Relaxed structures: SiSe2

Biaxial strain was applied to SiSe2 in the (100) plane. Positive strain is tensile. The atoms and the rest of the lattice relaxed, so that the only stress is the imposed one.

SiSe2 (Ibam), relaxed in LDA (SIESTA) (doubtful: it relaxed to a cell whose proportions differ from the given one's by over 8%):
{"group": "Ibam", "cell": {"a": 5.932, "b": 8.774, "c": 5.848}, "sites": [["Se", "8j", 0.2257, 0.1325, 0], ["Si", "4a", 0, 0, 0.25]]}

SiSe2 (Ibam), -1.5% biaxial strain in the (100) plane, relaxed in r2SCAN+D3(BJ) (VASP) (doubtful):
{"group": "Ibam", "cell": {"a": 6.002, "b": 9.524, "c": 5.752}, "sites": [["Se", "8j", 0.2157, 0.1257, 0], ["Si", "4a", 0, 0, 0.25]]}

SiSe2 (Ibam), -1.5% biaxial strain in the (100) plane, relaxed in rev-vdW-DF2 (VASP):
{"group": "Ibam", "cell": {"a": 6.028, "b": 9.281, "c": 5.808}, "sites": [["Se", "8j", 0.2202, 0.1288, 0], ["Si", "4a", 0, 0, 0.25]]}

SiSe2 (Ibam), -1.5% biaxial strain in the (100) plane, relaxed in LDA (SIESTA) (doubtful: it relaxed to a cell whose proportions differ from the given one's by over 8%):
{"group": "Ibam", "cell": {"a": 5.99, "b": 8.641, "c": 5.76}, "sites": [["Se", "8j", 0.2254, 0.1349, 0], ["Si", "4a", 0, 0, 0.25]]}

SiSe2 (Ibam), +1.5% biaxial strain in the (100) plane, relaxed in r2SCAN+D3(BJ) (VASP) (doubtful):
{"group": "Ibam", "cell": {"a": 5.89, "b": 9.814, "c": 5.927}, "sites": [["Se", "8j", 0.2151, 0.1218, 0], ["Si", "4a", 0, 0, 0.25]]}

SiSe2 (Ibam), +1.5% biaxial strain in the (100) plane, relaxed in rev-vdW-DF2 (VASP):
{"group": "Ibam", "cell": {"a": 5.92, "b": 9.564, "c": 5.985}, "sites": [["Se", "8j", 0.2196, 0.1247, 0], ["Si", "4a", 0, 0, 0.25]]}

SiSe2 (Ibam), +1.5% biaxial strain in the (100) plane, relaxed in LDA (SIESTA) (doubtful: it relaxed to a cell whose proportions differ from the given one's by over 8%):
{"group": "Ibam", "cell": {"a": 5.876, "b": 8.904, "c": 5.935}, "sites": [["Se", "8j", 0.2259, 0.1303, 0], ["Si", "4a", 0, 0, 0.25]]}

SiSe2 (Ibam), +3% biaxial strain in the (100) plane, relaxed in r2SCAN+D3(BJ) (VASP) (doubtful):
{"group": "Ibam", "cell": {"a": 5.835, "b": 9.959, "c": 6.014}, "sites": [["Se", "8j", 0.2146, 0.12, 0], ["Si", "4a", 0, 0, 0.25]]}

SiSe2 (Ibam), +3% biaxial strain in the (100) plane, relaxed in rev-vdW-DF2 (VASP):
{"group": "Ibam", "cell": {"a": 5.868, "b": 9.705, "c": 6.073}, "sites": [["Se", "8j", 0.2191, 0.123, 0], ["Si", "4a", 0, 0, 0.25]]}

SiSe2 (Ibam), +3% biaxial strain in the (100) plane, relaxed in LDA (SIESTA) (doubtful: it relaxed to a cell whose proportions differ from the given one's by over 8%):
{"group": "Ibam", "cell": {"a": 5.822, "b": 9.036, "c": 6.023}, "sites": [["Se", "8j", 0.2258, 0.1282, 0], ["Si", "4a", 0, 0, 0.25]]}

SiSe2 (Ibam), +3% biaxial strain in the (100) plane, other dimensions held, relaxed in r2SCAN+D3(BJ) (VASP) (doubtful):
{"group": "Ibam", "cell": {"a": 5.944, "b": 9.959, "c": 6.014}, "sites": [["Se", "8j", 0.2113, 0.1198, 0], ["Si", "4a", 0, 0, 0.25]]}

SiSe2 (Ibam), +3% biaxial strain in the (100) plane, other dimensions held, relaxed in rev-vdW-DF2 (VASP):
{"group": "Ibam", "cell": {"a": 5.972, "b": 9.705, "c": 6.073}, "sites": [["Se", "8j", 0.2158, 0.1227, 0], ["Si", "4a", 0, 0, 0.25]]}

SiSe2 (Ibam), +3% biaxial strain in the (100) plane, other dimensions held, relaxed in LDA (SIESTA) (doubtful: it relaxed to a cell whose proportions differ from the given one's by over 8%):
{"group": "Ibam", "cell": {"a": 5.931, "b": 9.036, "c": 6.023}, "sites": [["Se", "8j", 0.2217, 0.1283, 0], ["Si", "4a", 0, 0, 0.25]]}
